CoTeBr (P21/m)

CoTeBr was derived from CoTeI (P21/m) by replacing I by Br.

r2SCAN+rVV10: meta-GGA DFT (VASP), gave the structure
HSE06: hybrid DFT (VASP), at the r2SCAN+rVV10 geometry
rev-vdW-DF2: plane-wave DFT (VASP), relaxed for itself

Computing times, on virtual CPUs of a shared Intel Xeon server
Method | k-points | One run
r2SCAN+rVV10 (VASP) | 4×7×5 | not given
rev-vdW-DF2 (VASP) | 4×7×5 | not given
SCAN (GPAW) | 4×7×5 | 5 min on 2 CPUs
rMGGAC (VASP) | 4×7×5 | not given
B3LYP (VASP) | 2×4×3 | not given
HSE06 (VASP) | 2×4×3 | not given
One run is the wall time to compute the 6-atom cell from scratch, at fixed geometry with those k-points, plus any analysis of its bands, orbitals and charges, which differs between methods.

The properties listed below are for a state with no moment on Co. Spin-orbit coupling is left out of the properties listed below, though the crystal holds Te. The formation energy's elemental references include the Br2 molecule.

The crystal is monoclinic, P21/m (No. 11), with a = 5.985 Å, b = 3.601 Å, c = 6.441 Å, β = 90.7°. Its sites are Co 2e (0.499, 1/4, 0.254); Te 2e (0.282, 1/4, 0.920); Br 2e (0.269, 3/4, 0.420). Co has 3 Br at 2.50 to 2.52 and 3 Te at 2.50 Å.

Property | r2SCAN+rVV10 | HSE06 | rev-vdW-DF2
Band gap (eV) | 0.76 | 1.29 | 0.34
Formation energy (eV/atom) | −0.425 | n/a | −0.400
Volume per atom (Å³) | 23.14 | n/a | 22.69
Bulk modulus (GPa) | 35 | n/a | 35
Harmonic-mean electron mass (m_e) | 0.553 | n/a | n/a
Harmonic-mean hole mass (m_e) | 1.54 | n/a | n/a

In r2SCAN+rVV10 the gap is indirect; the valence edge is mainly Co d; the conduction edge is mainly Co d. The hybrid B3LYP in the program VASP disagrees on the band gap, giving 1.75 eV. Local-orbital vdW-DF2 in the program SIESTA disagrees on the volume per atom, giving 25.40 Å³.

At 0 K, rev-vdW-DF2 finds no imaginary vibration at the zone centre.